Relaxed structures: C12H16NiO2S8

Hydrostatic pressure was applied to C12H16NiO2S8. The atoms and the lattice relaxed at each pressure.

C12H16NiO2S8 (P-1), relaxed in r2SCAN+D3(BJ) (our DFT code):
{"group": "P-1", "cell": {"a": 7.602, "b": 8.013, "c": 8.758, "alpha": 97.72, "beta": 113.85, "gamma": 99.24}, "sites": [["C", "2i", 0.0034, 0.6966, 0.3892], ["C", "2i", 0.0654, 0.1726, 0.2311], ["C", "2i", 0.1405, 0.2202, 0.423], ["C", "2i", 0.217, 0.7042, 0.4236], ["C", "2i", 0.3242, 0.8048, 0.8884], ["C", "2i", 0.4037, 0.7634, 0.7742], ["H", "2i", 0.039, 0.1863, 0.6502], ["H", "2i", 0.0687, 0.2869, 0.1764], ["H", "2i", 0.0917, 0.4145, 0.7168], ["H", "2i", 0.1365, 0.1036, 0.475], ["H", "2i", 0.1564, 0.0967, 0.1969], ["H", "2i", 0.2431, 0.7363, 0.3162], ["H", "2i", 0.2558, 0.5815, 0.4443], ["H", "2i", 0.2963, 0.2926, 0.4801], ["Ni", "1e", 0.5, 0.5, 0], ["O", "2i", 0.0227, 0.322, 0.4626], ["S", "2i", 0.1868, 0.963, 0.8788], ["S", "2i", 0.3541, 0.6922, 0.0451], ["S", "2i", 0.3903, 0.873, 0.6109], ["S", "2i", 0.4792, 0.4021, 0.2069]]}

C12H16NiO2S8 (P-1), relaxed in HSE06+D3(BJ) (our DFT code):
{"group": "P-1", "cell": {"a": 7.588, "b": 8.019, "c": 8.689, "alpha": 97.85, "beta": 113.87, "gamma": 98.81}, "sites": [["C", "2i", 0.0035, 0.6987, 0.3886], ["C", "2i", 0.0647, 0.1709, 0.23], ["C", "2i", 0.1408, 0.2199, 0.423], ["C", "2i", 0.2167, 0.7061, 0.4231], ["C", "2i", 0.3228, 0.8028, 0.8888], ["C", "2i", 0.4036, 0.7622, 0.7745], ["H", "2i", 0.0394, 0.1844, 0.6512], ["H", "2i", 0.0685, 0.2842, 0.174], ["H", "2i", 0.0908, 0.4114, 0.7186], ["H", "2i", 0.1401, 0.1041, 0.4764], ["H", "2i", 0.1553, 0.0938, 0.1958], ["H", "2i", 0.2424, 0.7382, 0.3148], ["H", "2i", 0.256, 0.5832, 0.4427], ["H", "2i", 0.2957, 0.2924, 0.4791], ["Ni", "1e", 0.5, 0.5, 0], ["O", "2i", 0.0229, 0.32, 0.4635], ["S", "2i", 0.186, 0.962, 0.8791], ["S", "2i", 0.351, 0.69, 0.0447], ["S", "2i", 0.3893, 0.8725, 0.6107], ["S", "2i", 0.4784, 0.4018, 0.2071]]}

C12H16NiO2S8 (P-1), relaxed in LDA (CP2K):
{"group": "P-1", "cell": {"a": 7.387, "b": 7.742, "c": 8.555, "alpha": 97.79, "beta": 113.34, "gamma": 100.21}, "sites": [["C", "2i", 0.0037, 0.3037, 0.6149], ["C", "2i", 0.0687, 0.1689, 0.2254], ["C", "2i", 0.1492, 0.2223, 0.4204], ["C", "2i", 0.2132, 0.7052, 0.4157], ["C", "2i", 0.3274, 0.8131, 0.8891], ["C", "2i", 0.4047, 0.7674, 0.7699], ["H", "2i", 0.0478, 0.1814, 0.6538], ["H", "2i", 0.0703, 0.2867, 0.1665], ["H", "2i", 0.1063, 0.4195, 0.7254], ["H", "2i", 0.1519, 0.1025, 0.4777], ["H", "2i", 0.1629, 0.0918, 0.1874], ["H", "2i", 0.2395, 0.737, 0.3032], ["H", "2i", 0.2522, 0.5769, 0.4362], ["H", "2i", 0.3103, 0.3018, 0.4757], ["Ni", "1e", 0.5, 0.5, 0], ["O", "2i", 0.0278, 0.3236, 0.4626], ["S", "2i", 0.1889, 0.9752, 0.8806], ["S", "2i", 0.361, 0.7005, 0.0511], ["S", "2i", 0.393, 0.881, 0.605], ["S", "2i", 0.4815, 0.4056, 0.2132]]}

C12H16NiO2S8 (P-1), at 2 GPa, relaxed in r2SCAN+D3(BJ) (our DFT code):
{"group": "P-1", "cell": {"a": 7.302, "b": 7.559, "c": 8.604, "alpha": 99.01, "beta": 112.35, "gamma": 100.13}, "sites": [["C", "2i", 0.0073, 0.6862, 0.3791], ["C", "2i", 0.0782, 0.1606, 0.2403], ["C", "2i", 0.1464, 0.2143, 0.4335], ["C", "2i", 0.2313, 0.7053, 0.4177], ["C", "2i", 0.3201, 0.816, 0.8863], ["C", "2i", 0.4042, 0.7693, 0.7701], ["H", "2i", 0.0421, 0.1964, 0.6675], ["H", "2i", 0.0832, 0.4395, 0.7244], ["H", "2i", 0.0887, 0.2814, 0.1866], ["H", "2i", 0.1341, 0.0915, 0.4848], ["H", "2i", 0.1736, 0.0792, 0.2078], ["H", "2i", 0.2629, 0.7441, 0.3119], ["H", "2i", 0.2757, 0.5775, 0.436], ["H", "2i", 0.3093, 0.2899, 0.4948], ["Ni", "1e", 0.5, 0.5, 0], ["O", "2i", 0.026, 0.3261, 0.4713], ["S", "2i", 0.1823, 0.9845, 0.8779], ["S", "2i", 0.345, 0.7004, 0.044], ["S", "2i", 0.3994, 0.888, 0.6105], ["S", "2i", 0.4804, 0.4075, 0.2138]]}

C12H16NiO2S8 (P-1), at 2 GPa, relaxed in rVV10 (our DFT code):
{"group": "P-1", "cell": {"a": 7.357, "b": 7.609, "c": 8.608, "alpha": 99.42, "beta": 112.3, "gamma": 99.99}, "sites": [["C", "2i", 0.0044, 0.685, 0.3741], ["C", "2i", 0.0793, 0.1584, 0.2406], ["C", "2i", 0.1493, 0.2138, 0.4353], ["C", "2i", 0.2278, 0.7043, 0.4124], ["C", "2i", 0.3196, 0.8165, 0.8851], ["C", "2i", 0.4033, 0.7691, 0.7684], ["H", "2i", 0.0456, 0.1977, 0.6721], ["H", "2i", 0.086, 0.4409, 0.7306], ["H", "2i", 0.0901, 0.2784, 0.1861], ["H", "2i", 0.1378, 0.0919, 0.4876], ["H", "2i", 0.173, 0.0753, 0.2066], ["H", "2i", 0.2584, 0.7434, 0.3058], ["H", "2i", 0.2723, 0.5763, 0.4295], ["H", "2i", 0.312, 0.2897, 0.4962], ["Ni", "1e", 0.5, 0.5, 0], ["O", "2i", 0.0299, 0.3279, 0.4749], ["S", "2i", 0.1827, 0.9867, 0.8779], ["S", "2i", 0.3442, 0.703, 0.0452], ["S", "2i", 0.3989, 0.8881, 0.6078], ["S", "2i", 0.4802, 0.4078, 0.2167]]}

C12H16NiO2S8 (P-1), at 2 GPa, relaxed in HSE06+D3(BJ) (our DFT code):
{"group": "P-1", "cell": {"a": 7.288, "b": 7.569, "c": 8.538, "alpha": 99.09, "beta": 112.64, "gamma": 99.84}, "sites": [["C", "2i", 0.0064, 0.6879, 0.3783], ["C", "2i", 0.077, 0.1598, 0.2394], ["C", "2i", 0.1473, 0.2153, 0.4341], ["C", "2i", 0.2301, 0.7066, 0.4168], ["C", "2i", 0.3201, 0.8142, 0.8869], ["C", "2i", 0.405, 0.7683, 0.7708], ["H", "2i", 0.0432, 0.1946, 0.6685], ["H", "2i", 0.0848, 0.4366, 0.7271], ["H", "2i", 0.0876, 0.2792, 0.1842], ["H", "2i", 0.1391, 0.0936, 0.4871], ["H", "2i", 0.172, 0.0775, 0.2068], ["H", "2i", 0.2606, 0.745, 0.31], ["H", "2i", 0.2747, 0.5787, 0.4343], ["H", "2i", 0.3099, 0.2919, 0.4947], ["Ni", "1e", 0.5, 0.5, 0], ["O", "2i", 0.0262, 0.3245, 0.4722], ["S", "2i", 0.1828, 0.9835, 0.878], ["S", "2i", 0.3441, 0.6988, 0.0444], ["S", "2i", 0.399, 0.8873, 0.6104], ["S", "2i", 0.4788, 0.4069, 0.2135]]}

C12H16NiO2S8 (P-1), at 4 GPa, relaxed in r2SCAN+D3(BJ) (our DFT code):
{"group": "P-1", "cell": {"a": 7.149, "b": 7.273, "c": 8.539, "alpha": 100.32, "beta": 111.26, "gamma": 100.19}, "sites": [["C", "2i", 0.0094, 0.6805, 0.3765], ["C", "2i", 0.0842, 0.1477, 0.2422], ["C", "2i", 0.1498, 0.2086, 0.436], ["C", "2i", 0.2374, 0.7026, 0.416], ["C", "2i", 0.3152, 0.8223, 0.8844], ["C", "2i", 0.4037, 0.7716, 0.7684], ["H", "2i", 0.042, 0.2005, 0.6725], ["H", "2i", 0.0799, 0.4536, 0.726], ["H", "2i", 0.0995, 0.2713, 0.1881], ["H", "2i", 0.136, 0.0832, 0.4884], ["H", "2i", 0.1801, 0.0598, 0.2098], ["H", "2i", 0.2725, 0.7429, 0.311], ["H", "2i", 0.2829, 0.5703, 0.4329], ["H", "2i", 0.3153, 0.288, 0.4976], ["Ni", "1e", 0.5, 0.5, 0], ["O", "2i", 0.0269, 0.3262, 0.4728], ["S", "2i", 0.1805, 0.001, 0.8772], ["S", "2i", 0.3337, 0.7037, 0.0409], ["S", "2i", 0.404, 0.8946, 0.611], ["S", "2i", 0.4802, 0.4121, 0.2165]]}

C12H16NiO2S8 (P-1), at 4 GPa, relaxed in rVV10 (our DFT code):
{"group": "P-1", "cell": {"a": 7.21, "b": 7.316, "c": 8.565, "alpha": 100.78, "beta": 111.15, "gamma": 99.99}, "sites": [["C", "2i", 0.0074, 0.6808, 0.374], ["C", "2i", 0.0851, 0.1459, 0.241], ["C", "2i", 0.1531, 0.2098, 0.4358], ["C", "2i", 0.2342, 0.7026, 0.4121], ["C", "2i", 0.3141, 0.8225, 0.8829], ["C", "2i", 0.4033, 0.7715, 0.7672], ["H", "2i", 0.0442, 0.1996, 0.6732], ["H", "2i", 0.0821, 0.4532, 0.73], ["H", "2i", 0.0995, 0.268, 0.1851], ["H", "2i", 0.1431, 0.0858, 0.4901], ["H", "2i", 0.1791, 0.056, 0.2072], ["H", "2i", 0.2676, 0.7437, 0.3066], ["H", "2i", 0.2796, 0.5696, 0.4266], ["H", "2i", 0.3174, 0.2919, 0.4963], ["Ni", "1e", 0.5, 0.5, 0], ["O", "2i", 0.0288, 0.3272, 0.4739], ["S", "2i", 0.1805, 0.003, 0.8763], ["S", "2i", 0.3311, 0.7055, 0.0407], ["S", "2i", 0.4043, 0.8949, 0.6095], ["S", "2i", 0.4789, 0.412, 0.2184]]}

C12H16NiO2S8 (P-1), at 4 GPa, relaxed in HSE06+D3(BJ) (our DFT code):
{"group": "P-1", "cell": {"a": 7.125, "b": 7.277, "c": 8.476, "alpha": 100.26, "beta": 111.57, "gamma": 100.09}, "sites": [["C", "2i", 0.0087, 0.6818, 0.376], ["C", "2i", 0.0829, 0.1476, 0.2414], ["C", "2i", 0.1504, 0.2101, 0.4365], ["C", "2i", 0.2369, 0.7043, 0.4155], ["C", "2i", 0.316, 0.8208, 0.8853], ["C", "2i", 0.405, 0.7709, 0.7691], ["H", "2i", 0.0431, 0.1992, 0.6734], ["H", "2i", 0.0814, 0.4515, 0.7281], ["H", "2i", 0.0983, 0.2702, 0.1858], ["H", "2i", 0.1399, 0.0855, 0.4904], ["H", "2i", 0.1788, 0.0593, 0.2093], ["H", "2i", 0.2709, 0.745, 0.3096], ["H", "2i", 0.2829, 0.572, 0.4317], ["H", "2i", 0.3161, 0.2905, 0.4977], ["Ni", "1e", 0.5, 0.5, 0], ["O", "2i", 0.0268, 0.3251, 0.4733], ["S", "2i", 0.1816, 0.9998, 0.8774], ["S", "2i", 0.3338, 0.7023, 0.0416], ["S", "2i", 0.4041, 0.8947, 0.6111], ["S", "2i", 0.4785, 0.4114, 0.2162]]}

C12H16NiO2S8 (P-1), at 4 GPa, relaxed in LDA (CP2K):
{"group": "P-1", "cell": {"a": 7.058, "b": 7.13, "c": 8.41, "alpha": 100.38, "beta": 111.26, "gamma": 100.74}, "sites": [["C", "2i", 0.0034, 0.6815, 0.3757], ["C", "2i", 0.0839, 0.1463, 0.2356], ["C", "2i", 0.1556, 0.2135, 0.4316], ["C", "2i", 0.2314, 0.7035, 0.41], ["C", "2i", 0.3176, 0.8261, 0.8836], ["C", "2i", 0.4046, 0.7726, 0.765], ["H", "2i", 0.0498, 0.1949, 0.6715], ["H", "2i", 0.0931, 0.4556, 0.7315], ["H", "2i", 0.0971, 0.2708, 0.1762], ["H", "2i", 0.1522, 0.0868, 0.4899], ["H", "2i", 0.1814, 0.0569, 0.2003], ["H", "2i", 0.2636, 0.7446, 0.3004], ["H", "2i", 0.2773, 0.5666, 0.4242], ["H", "2i", 0.3241, 0.3014, 0.4916], ["Ni", "1e", 0.5, 0.5, 0], ["O", "2i", 0.028, 0.3266, 0.4699], ["S", "2i", 0.184, 0.0076, 0.877], ["S", "2i", 0.3388, 0.7082, 0.0438], ["S", "2i", 0.4057, 0.8985, 0.6069], ["S", "2i", 0.481, 0.4153, 0.2199]]}
